Relaxed structures: BaSi6

In BaSi6, every Ba atom was replaced by Ca, La or Eu. Each began in the structure of BaSi6, and the atoms and the lattice relaxed within its symmetry.

EuSi6 (Cmcm), spin-polarized, relaxed in LDA (VASP):
{"group": "Cmcm", "cell": {"a": 4.456, "b": 10.019, "c": 11.202}, "sites": [["Eu", "4c", 0, 0.2714, 0.25], ["Si", "8f", 0, 0.0224, 0.6068], ["Si", "8f", 0, 0.2464, 0.537], ["Si", "8f", 0, 0.4455, 0.6455]]}

CaSi6 (Cmcm), held on the lattice of BaSi6, relaxed in LDA (VASP):
{"group": "Cmcm", "cell": {"a": 4.453, "b": 10.287, "c": 11.819}, "sites": [["Ca", "4c", 0, 0.2762, 0.25], ["Si", "8f", 0, 0.0232, 0.6008], ["Si", "8f", 0, 0.2469, 0.5398], ["Si", "8f", 0, 0.442, 0.6491]]}
